Relaxed structures: KCdFCl2

One point defect at a time was put into KCdFCl2: K vacancy; Cd vacancy; H interstitial. The perfect cell has 30 atoms. Its lattice was held, and the atoms relaxed.

KCdFCl2 (P21/m), relaxed in r2SCAN:
{"group": "P2_1/m", "cell": {"a": 7.375, "b": 3.969, "c": 9.442, "beta": 111.39}, "sites": [["Cd", "2e", 0.373, 0.75, 0.8155], ["Cl", "2e", 0.2794, 0.25, 0.973], ["Cl", "2e", 0.4536, 0.25, 0.6604], ["F", "2e", 0.0808, 0.75, 0.6521], ["K", "2e", 0.1455, 0.75, 0.3927]]}

KCdFCl2 (P21/m), relaxed in PBEsol:
{"group": "P2_1/m", "cell": {"a": 7.328, "b": 3.93, "c": 9.502, "beta": 111.53}, "sites": [["Cd", "2e", 0.3751, 0.75, 0.8172], ["Cl", "2e", 0.2803, 0.25, 0.9704], ["Cl", "2e", 0.4584, 0.25, 0.6648], ["F", "2e", 0.0805, 0.75, 0.6523], ["K", "2e", 0.1483, 0.75, 0.3981]]}

A neutral K vacancy in KCdFCl2 (P21/m), 30-atom cell, spin-polarized, relaxed in r2SCAN:
29
Lattice="7.3672 -3.9688 -0.3414 -4.334 0 -8.6005 7.3672 7.9376 -0.3414" pbc="T T T"
Cl 8.294 2.976 -8.947
Cl 0.821 -0.956 -8.642
Cl 0.932 2.989 -8.624
Cd 7.158 0.98 -7.517
Cd 7.074 4.974 -7.519
Cd -0.322 0.988 -7.178
F 8.82 0.964 -6.161
Cl 5.993 -0.979 -6.136
Cl 6.046 2.922 -6.104
F 8.622 4.95 -6.138
Cl 5.946 6.936 -6.124
K 10.25 3.092 -5.862
F 1.23 1.044 -5.807
K 2.938 2.843 -5.536
K 7.575 0.976 -3.826
K 7.507 4.994 -3.823
K 0.113 0.978 -3.492
F 9.037 2.998 -3.473
Cl 4.391 -2.996 -3.165
Cl 4.442 1.01 -3.179
Cl 4.392 4.966 -3.243
F 1.699 2.932 -3.147
F 1.418 -0.968 -2.703
Cd 10.712 2.957 -2.134
Cd 3.342 -0.991 -1.888
Cd 3.366 3.002 -1.808
Cl 9.564 0.987 -0.713
Cl 9.545 4.901 -0.625
Cl 2.185 1.058 -0.307

A neutral K vacancy in KCdFCl2 (P21/m), 30-atom cell, spin-polarized, relaxed in PBEsol:
29
Lattice="7.3188 -3.9297 -0.3663 -4.2781 0 -8.636 7.3188 7.8594 -0.3663" pbc="T T T"
Cl 8.258 2.931 -9.008
Cl 0.835 -0.953 -8.66
Cl 0.945 2.958 -8.662
Cd 7.143 0.967 -7.601
Cd 7.041 4.922 -7.6
Cd -0.312 0.992 -7.227
Cl 5.954 -0.931 -6.247
F 8.801 0.96 -6.228
Cl 6.001 2.883 -6.211
F 8.576 4.885 -6.204
Cl 5.906 6.873 -6.223
K 10.215 3.07 -5.882
F 1.236 1.037 -5.849
K 2.939 2.802 -5.528
K 7.526 0.967 -3.93
K 7.475 4.952 -3.911
K 0.127 0.957 -3.558
F 8.984 2.966 -3.52
F 1.686 2.906 -3.167
Cl 4.395 4.914 -3.234
Cl 4.394 -2.968 -3.137
Cl 4.435 0.999 -3.146
F 1.41 -0.96 -2.705
Cd 10.653 2.925 -2.165
Cd 3.33 -0.979 -1.866
Cd 3.349 2.969 -1.811
Cl 9.512 0.981 -0.771
Cl 9.494 4.846 -0.681
Cl 2.172 1.055 -0.327

A neutral Cd vacancy in KCdFCl2 (P21/m), 30-atom cell, relaxed in r2SCAN:
29
Lattice="7.3672 -3.9688 -0.3414 -4.334 0 -8.6005 7.3672 7.9376 -0.3414" pbc="T T T"
Cl 8.217 2.953 -8.987
Cl 1.261 -1.115 -8.822
Cl 0.808 2.886 -8.587
Cd 7.043 0.967 -7.592
Cd 6.922 4.854 -7.605
Cd -0.467 1.046 -7.129
F 8.632 5.131 -6.284
F 8.658 0.914 -6.185
Cl 5.949 6.881 -6.231
Cl 5.966 2.914 -6.086
Cl 5.938 -0.942 -6.019
K 10.11 2.977 -5.984
F 1.181 0.845 -5.733
K 2.803 2.874 -5.427
K 2.977 -0.929 -5.235
K 7.316 4.853 -3.915
K 7.318 0.959 -3.836
Cl 11.567 4.692 -3.802
F 8.832 2.924 -3.591
K -0.169 1.074 -3.409
F 3.981 1.288 -3.375
F 1.465 2.914 -3.151
Cl 4.261 4.827 -3.193
Cd 10.527 2.96 -2.221
Cl 4.85 -0.038 -1.862
Cd 3.184 2.831 -1.835
Cl 9.459 0.972 -0.72
Cl 9.441 4.841 -0.742
Cl 2.019 1.105 -0.269

A neutral Cd vacancy in KCdFCl2 (P21/m), 30-atom cell, relaxed in PBEsol:
29
Lattice="7.3188 -3.9297 -0.3663 -4.2781 0 -8.636 7.3188 7.8594 -0.3663" pbc="T T T"
Cl 8.168 2.944 -9.021
Cl 0.975 -0.797 -8.822
Cl 0.811 2.939 -8.65
Cd 6.899 4.847 -7.671
Cd 7.059 0.987 -7.6
Cd -0.346 0.968 -7.234
F 8.581 5.03 -6.302
Cl 5.92 6.813 -6.267
F 8.679 0.872 -6.193
Cl 6.018 -0.992 -6.146
Cl 5.952 2.902 -6.141
K 10.071 2.928 -5.963
F 1.277 0.797 -5.776
K 3.054 -1.029 -5.507
K 2.858 2.794 -5.347
K 7.234 4.778 -3.987
F 4.202 0.835 -3.86
K 7.265 0.902 -3.918
Cl 11.562 4.597 -3.858
F 8.757 2.881 -3.58
K -0.112 1.008 -3.547
F 1.509 2.831 -3.102
Cl 4.19 4.745 -3.081
Cl 4.684 0.047 -2.152
Cd 10.469 3.004 -2.225
Cd 2.981 3.039 -1.547
Cl 9.397 4.853 -0.779
Cl 9.321 1.124 -0.611
Cl 1.972 1.141 -0.227

A neutral H interstitial in KCdFCl2 (P21/m), 30-atom cell, spin-polarized, relaxed in r2SCAN:
31
Lattice="7.3672 -3.9688 -0.3414 -4.334 0 -8.6005 7.3672 7.9376 -0.3414" pbc="T T T"
Cl 8.338 3.056 -8.95
Cl 0.912 2.726 -8.714
Cl 0.85 -1.02 -8.618
H 2.255 5.63 -7.78
Cd 7.048 4.915 -7.459
Cd -0.326 0.96 -7.161
F 2.858 5.206 -7.178
Cd 6.964 0.935 -6.954
F 8.71 4.856 -6.091
Cl 6.051 6.91 -6.056
Cl 5.793 -1.257 -6.006
Cl 5.812 3.134 -5.982
F 1.319 1.059 -5.76
K 10.339 3.023 -5.572
K 2.746 -0.995 -5.477
K 2.723 3.103 -5.395
K 7.437 4.858 -3.762
K 0.075 1.011 -3.41
Cl 4.162 0.975 -3.251
F 8.913 2.798 -3.318
Cl 4.301 -3.029 -3.126
F 1.535 -1.05 -3.12
Cl 4.325 4.928 -3.102
F 1.485 3.132 -2.985
K 7.214 1.008 -2.541
Cd 10.646 2.897 -2.004
Cd 3.207 -1.03 -1.769
Cd 3.215 2.95 -1.691
Cl 9.5 4.901 -0.678
Cl 9.575 0.948 -0.468
Cl 2.039 0.923 -0.333

A neutral H interstitial in KCdFCl2 (P21/m), 30-atom cell, spin-polarized, relaxed in PBEsol:
31
Lattice="7.3188 -3.9297 -0.3663 -4.2781 0 -8.636 7.3188 7.8594 -0.3663" pbc="T T T"
Cl 8.311 3.03 -9.018
Cl 0.894 2.717 -8.729
Cl 0.851 -1.021 -8.639
H 2.159 5.666 -7.765
Cd 7.028 4.852 -7.525
Cd -0.302 0.94 -7.211
F 2.78 5.209 -7.168
Cd 6.9 0.883 -7.103
F 8.699 4.807 -6.157
Cl 5.761 -1.274 -6.072
Cl 6.036 6.834 -6.13
Cl 5.815 3.079 -6.048
F 1.35 1.053 -5.805
K 10.338 3.018 -5.591
K 2.761 -0.979 -5.461
K 2.741 3.083 -5.425
K 7.394 4.811 -3.861
K 0.091 0.994 -3.483
F 8.874 2.787 -3.392
Cl 4.164 0.952 -3.237
Cl 4.316 -2.996 -3.102
F 1.537 -1.049 -3.129
Cl 4.324 4.874 -3.105
F 1.493 3.09 -3.044
K 7.2 1 -2.664
Cd 10.589 2.868 -2.046
Cd 3.193 -1.029 -1.752
Cd 3.202 2.907 -1.713
Cl 9.448 4.831 -0.702
Cl 9.484 0.939 -0.569
Cl 2.033 0.913 -0.354
